Relaxed structures: Bi4Si3O12

In Bi4Si3O12, one Si atom in 6 was replaced by Cu or Te. All runs used one cell of 38 atoms, in which the atoms and the lattice relaxed.

Cu substituting for Si in Bi4Si3O12 (I-43d), 1 in 6, spin-polarized, relaxed in r2SCAN:
{"group": "I-4", "cell": {"a": 10.416, "c": 9.999}, "sites": [["Bi", "8g", 0.0849, 0.8325, 0.7822], ["Bi", "8g", 0.0881, 0.6664, 0.4526], ["Cu", "2b", 0, 0, 0.5], ["O", "8g", 0.0342, 0.8653, 0.2004], ["O", "8g", 0.043, 0.6345, 0.0702], ["O", "8g", 0.0602, 0.6169, 0.6619], ["O", "8g", 0.0995, 0.8679, 0.5587], ["O", "8g", 0.1738, 0.2024, 0.9955], ["O", "8g", 0.2059, 0.2836, 0.2538], ["Si", "2d", 0, 0.5, 0.75], ["Si", "8g", 0.1231, 0.7572, 0.1258]]}

Cu substituting for Si in Bi4Si3O12 (I-43d), 1 in 6, spin-polarized, relaxed in PBEsol:
{"group": "I-4", "cell": {"a": 10.366, "c": 9.97}, "sites": [["Bi", "8g", 0.083, 0.832, 0.7828], ["Bi", "8g", 0.0857, 0.6691, 0.4506], ["Cu", "2b", 0, 0, 0.5], ["O", "8g", 0.0357, 0.8669, 0.2017], ["O", "8g", 0.0426, 0.6322, 0.0694], ["O", "8g", 0.0594, 0.6195, 0.6622], ["O", "8g", 0.1053, 0.8704, 0.5571], ["O", "8g", 0.1727, 0.2015, 0.9977], ["O", "8g", 0.204, 0.2842, 0.2532], ["Si", "2d", 0, 0.5, 0.75], ["Si", "8g", 0.1229, 0.7567, 0.1248]]}

Te substituting for Si in Bi4Si3O12 (I-43d), 1 in 6, relaxed in r2SCAN:
38
Lattice="-5.3934 5.4056 5.0842 5.3931 -5.4063 5.0847 5.1905 5.2043 -5.0849" pbc="T T T"
Si 3.887 5.108 -2.526
O 4.857 3.932 -1.93
O 2.949 5.567 -1.265
Bi 0.925 6.068 -0.889
O 1.407 8.203 -0.761
O 1.123 1.94 -0.359
O 3.993 1.769 0.461
O 6.473 3.34 0.46
O 1.835 -0.505 1.142
O 8.455 -0.962 1.315
O 2.009 6.071 1.314
Bi 1.613 1.624 1.698
Te 5.233 2.555 1.651
Bi -1.732 3.686 1.698
O 6.384 0.885 1.934
O 4.077 4.221 1.933
O -0.483 1.214 2.034
O 0.364 4.095 2.034
Si 1.185 5.406 2.559
O 6.044 -1.587 2.978
O 0.214 6.582 3.154
Bi 1.754 -1.744 3.355
Bi -1.872 7.054 3.356
O 2.122 4.946 3.819
Si 5.334 -2.752 3.856
O 2.063 0.324 3.868
O -2.182 4.986 3.868
Bi 4.145 4.446 4.195
O 3.664 2.311 4.324
O 4.151 -2.037 4.725
Si 2.639 1.284 5.071
Si -2.758 4.025 5.071
O 1.415 2.058 5.805
O -1.533 3.25 5.803
Bi -0.994 1.025 5.956
Bi 0.874 4.283 5.957
O 3.441 0.408 6.225
O -0.77 1.49 8.061

Te substituting for Si in Bi4Si3O12 (I-43d), 1 in 6, relaxed in PBEsol:
38
Lattice="-5.3574 5.3919 5.0693 5.357 -5.3911 5.0681 5.1598 5.1935 -5.0685" pbc="T T T"
Si 3.863 5.095 -2.509
O 4.823 3.907 -1.898
O 2.93 5.546 -1.23
Bi 0.888 6.037 -0.877
O 1.366 8.197 -0.8
O 1.14 1.929 -0.365
O 3.941 1.75 0.472
O 6.459 3.352 0.474
O 1.796 -0.518 1.143
O 8.414 -0.986 1.305
O 1.986 6.083 1.304
Bi 1.622 1.629 1.714
Te 5.2 2.549 1.66
Bi -1.739 3.668 1.716
O 6.368 0.883 1.932
O 4.036 4.218 1.935
O -0.497 1.233 2.034
O 0.38 4.063 2.037
Si 1.181 5.396 2.56
O 6.01 -1.564 2.974
O 0.221 6.584 3.171
Bi 1.763 -1.769 3.34
Bi -1.879 7.068 3.339
Si 5.298 -2.742 3.847
O 2.06 0.321 3.83
O 2.114 4.946 3.839
O -2.177 4.978 3.83
Bi 4.156 4.455 4.193
O 3.676 2.296 4.269
O 4.1 -2.022 4.705
Si 2.639 1.283 5.04
Si -2.756 4.015 5.04
O 1.398 2.058 5.767
O -1.515 3.239 5.766
Bi -0.98 1.016 5.917
Bi 0.864 4.283 5.916
O 3.445 0.425 6.212
O -0.772 1.473 8.043
